Relaxed structures: Cd3ZnS2Te2

Hydrostatic pressure was applied to Cd3ZnS2Te2. The atoms and the lattice relaxed at each pressure.

Cd3ZnS2Te2 (P3m1), relaxed in optB88-vdW+U (VASP):
{"group": "P3m1", "cell": {"a": 4.327, "c": 14.243}, "sites": [["Cd", "1a", 0, 0, 0.7656], ["Cd", "1c", "2/3", "1/3", 0.4796], ["Cd", "1c", "2/3", "1/3", 0.9988], ["S", "1a", 0, 0, 0.4255], ["S", "1a", 0, 0, 0.9443], ["Te", "1c", "2/3", "1/3", 0.1987], ["Te", "1c", "2/3", "1/3", 0.6791], ["Zn", "1a", 0, 0, 0.2624]]}

Cd3ZnS2Te2 (P3m1), at 1.5 GPa, relaxed in HSE06 (our DFT code):
{"group": "P3m1", "cell": {"a": 4.28, "c": 14.052}, "sites": [["Cd", "1a", 0, 0, 0.7653], ["Cd", "1c", "2/3", "1/3", 0.4803], ["Cd", "1c", "2/3", "1/3", 0.9967], ["S", "1a", 0, 0, 0.4282], ["S", "1a", 0, 0, 0.9441], ["Te", "1c", "2/3", "1/3", 0.197], ["Te", "1c", "2/3", "1/3", 0.6801], ["Zn", "1a", 0, 0, 0.2622]]}

Cd3ZnS2Te2 (P3m1), at 1.5 GPa, relaxed in PBEsol (our DFT code):
{"group": "P3m1", "cell": {"a": 4.23, "c": 13.916}, "sites": [["Cd", "1a", 0, 0, 0.7659], ["Cd", "1c", "2/3", "1/3", 0.48], ["Cd", "1c", "2/3", "1/3", 0.997], ["S", "1a", 0, 0, 0.4278], ["S", "1a", 0, 0, 0.9446], ["Te", "1c", "2/3", "1/3", 0.1972], ["Te", "1c", "2/3", "1/3", 0.6795], ["Zn", "1a", 0, 0, 0.262]]}

Cd3ZnS2Te2 (P3m1), at 1.5 GPa, relaxed in r2SCAN (our DFT code):
{"group": "P3m1", "cell": {"a": 4.271, "c": 14.034}, "sites": [["Cd", "1a", 0, 0, 0.7656], ["Cd", "1c", "2/3", "1/3", 0.4798], ["Cd", "1c", "2/3", "1/3", 0.9972], ["S", "1a", 0, 0, 0.4274], ["S", "1a", 0, 0, 0.9445], ["Te", "1c", "2/3", "1/3", 0.1976], ["Te", "1c", "2/3", "1/3", 0.6796], ["Zn", "1a", 0, 0, 0.2621]]}

Cd3ZnS2Te2 (P3m1), at 1.5 GPa, relaxed in optB88-vdW+U (VASP):
{"group": "P3m1", "cell": {"a": 4.281, "c": 14.121}, "sites": [["Cd", "1a", 0, 0, 0.766], ["Cd", "1c", "2/3", "1/3", 0.4796], ["Cd", "1c", "2/3", "1/3", 0.9989], ["S", "1a", 0, 0, 0.4254], ["S", "1a", 0, 0, 0.9447], ["Te", "1c", "2/3", "1/3", 0.1985], ["Te", "1c", "2/3", "1/3", 0.6786], ["Zn", "1a", 0, 0, 0.2622]]}

Cd3ZnS2Te2 (P3m1), at 3 GPa, relaxed in HSE06 (our DFT code):
{"group": "P3m1", "cell": {"a": 4.242, "c": 13.949}, "sites": [["Cd", "1a", 0, 0, 0.7657], ["Cd", "1c", "2/3", "1/3", 0.4802], ["Cd", "1c", "2/3", "1/3", 0.9968], ["S", "1a", 0, 0, 0.4283], ["S", "1a", 0, 0, 0.9445], ["Te", "1c", "2/3", "1/3", 0.1968], ["Te", "1c", "2/3", "1/3", 0.6796], ["Zn", "1a", 0, 0, 0.2621]]}

Cd3ZnS2Te2 (P3m1), at 3 GPa, relaxed in PBEsol (our DFT code):
{"group": "P3m1", "cell": {"a": 4.193, "c": 13.819}, "sites": [["Cd", "1a", 0, 0, 0.7664], ["Cd", "1c", "2/3", "1/3", 0.4799], ["Cd", "1c", "2/3", "1/3", 0.9971], ["S", "1a", 0, 0, 0.4278], ["S", "1a", 0, 0, 0.9449], ["Te", "1c", "2/3", "1/3", 0.197], ["Te", "1c", "2/3", "1/3", 0.679], ["Zn", "1a", 0, 0, 0.262]]}

Cd3ZnS2Te2 (P3m1), at 3 GPa, relaxed in r2SCAN (our DFT code):
{"group": "P3m1", "cell": {"a": 4.233, "c": 13.935}, "sites": [["Cd", "1a", 0, 0, 0.7661], ["Cd", "1c", "2/3", "1/3", 0.4797], ["Cd", "1c", "2/3", "1/3", 0.9973], ["S", "1a", 0, 0, 0.4275], ["S", "1a", 0, 0, 0.9449], ["Te", "1c", "2/3", "1/3", 0.1974], ["Te", "1c", "2/3", "1/3", 0.6791], ["Zn", "1a", 0, 0, 0.262]]}

Cd3ZnS2Te2 (P3m1), at 3 GPa, relaxed in optB88-vdW+U (VASP):
{"group": "P3m1", "cell": {"a": 4.24, "c": 14.017}, "sites": [["Cd", "1a", 0, 0, 0.7665], ["Cd", "1c", "2/3", "1/3", 0.4795], ["Cd", "1c", "2/3", "1/3", 0.9991], ["S", "1a", 0, 0, 0.4253], ["S", "1a", 0, 0, 0.945], ["Te", "1c", "2/3", "1/3", 0.1984], ["Te", "1c", "2/3", "1/3", 0.6781], ["Zn", "1a", 0, 0, 0.2621]]}

Cd3ZnS2Te2 (P3m1), at 4.5 GPa, relaxed in HSE06 (our DFT code):
{"group": "P3m1", "cell": {"a": 4.207, "c": 13.858}, "sites": [["Cd", "1a", 0, 0, 0.7661], ["Cd", "1c", "2/3", "1/3", 0.48], ["Cd", "1c", "2/3", "1/3", 0.9969], ["S", "1a", 0, 0, 0.4283], ["S", "1a", 0, 0, 0.9448], ["Te", "1c", "2/3", "1/3", 0.1966], ["Te", "1c", "2/3", "1/3", 0.6792], ["Zn", "1a", 0, 0, 0.2621]]}

Cd3ZnS2Te2 (P3m1), at 4.5 GPa, relaxed in PBEsol (our DFT code):
{"group": "P3m1", "cell": {"a": 4.16, "c": 13.735}, "sites": [["Cd", "1a", 0, 0, 0.7668], ["Cd", "1c", "2/3", "1/3", 0.4797], ["Cd", "1c", "2/3", "1/3", 0.9972], ["S", "1a", 0, 0, 0.4278], ["S", "1a", 0, 0, 0.9452], ["Te", "1c", "2/3", "1/3", 0.1967], ["Te", "1c", "2/3", "1/3", 0.6785], ["Zn", "1a", 0, 0, 0.2619]]}

Cd3ZnS2Te2 (P3m1), at 4.5 GPa, relaxed in r2SCAN (our DFT code):
{"group": "P3m1", "cell": {"a": 4.199, "c": 13.847}, "sites": [["Cd", "1a", 0, 0, 0.7665], ["Cd", "1c", "2/3", "1/3", 0.4796], ["Cd", "1c", "2/3", "1/3", 0.9974], ["S", "1a", 0, 0, 0.4274], ["S", "1a", 0, 0, 0.9451], ["Te", "1c", "2/3", "1/3", 0.1972], ["Te", "1c", "2/3", "1/3", 0.6787], ["Zn", "1a", 0, 0, 0.262]]}

Cd3ZnS2Te2 (P3m1), at 4.5 GPa, relaxed in optB88-vdW+U (VASP):
{"group": "P3m1", "cell": {"a": 4.204, "c": 13.925}, "sites": [["Cd", "1a", 0, 0, 0.7669], ["Cd", "1c", "2/3", "1/3", 0.4795], ["Cd", "1c", "2/3", "1/3", 0.9993], ["S", "1a", 0, 0, 0.4252], ["S", "1a", 0, 0, 0.9453], ["Te", "1c", "2/3", "1/3", 0.1982], ["Te", "1c", "2/3", "1/3", 0.6777], ["Zn", "1a", 0, 0, 0.2619]]}

Cd3ZnS2Te2 (P3m1), at 6 GPa, relaxed in HSE06 (our DFT code):
{"group": "P3m1", "cell": {"a": 4.176, "c": 13.776}, "sites": [["Cd", "1a", 0, 0, 0.7665], ["Cd", "1c", "2/3", "1/3", 0.4799], ["Cd", "1c", "2/3", "1/3", 0.9969], ["S", "1a", 0, 0, 0.4283], ["S", "1a", 0, 0, 0.9451], ["Te", "1c", "2/3", "1/3", 0.1964], ["Te", "1c", "2/3", "1/3", 0.6788], ["Zn", "1a", 0, 0, 0.2621]]}

Cd3ZnS2Te2 (P3m1), at 6 GPa, relaxed in PBEsol (our DFT code):
{"group": "P3m1", "cell": {"a": 4.129, "c": 13.66}, "sites": [["Cd", "1a", 0, 0, 0.7673], ["Cd", "1c", "2/3", "1/3", 0.4796], ["Cd", "1c", "2/3", "1/3", 0.9972], ["S", "1a", 0, 0, 0.4278], ["S", "1a", 0, 0, 0.9455], ["Te", "1c", "2/3", "1/3", 0.1965], ["Te", "1c", "2/3", "1/3", 0.6781], ["Zn", "1a", 0, 0, 0.2619]]}

Cd3ZnS2Te2 (P3m1), at 6 GPa, relaxed in r2SCAN (our DFT code):
{"group": "P3m1", "cell": {"a": 4.168, "c": 13.768}, "sites": [["Cd", "1a", 0, 0, 0.7669], ["Cd", "1c", "2/3", "1/3", 0.4795], ["Cd", "1c", "2/3", "1/3", 0.9975], ["S", "1a", 0, 0, 0.4274], ["S", "1a", 0, 0, 0.9454], ["Te", "1c", "2/3", "1/3", 0.197], ["Te", "1c", "2/3", "1/3", 0.6783], ["Zn", "1a", 0, 0, 0.2619]]}

Cd3ZnS2Te2 (P3m1), at 6 GPa, relaxed in optB88-vdW+U (VASP):
{"group": "P3m1", "cell": {"a": 4.171, "c": 13.847}, "sites": [["Cd", "1a", 0, 0, 0.7673], ["Cd", "1c", "2/3", "1/3", 0.4794], ["Cd", "1c", "2/3", "1/3", 0.9994], ["S", "1a", 0, 0, 0.4251], ["S", "1a", 0, 0, 0.9455], ["Te", "1c", "2/3", "1/3", 0.1981], ["Te", "1c", "2/3", "1/3", 0.6773], ["Zn", "1a", 0, 0, 0.2619]]}
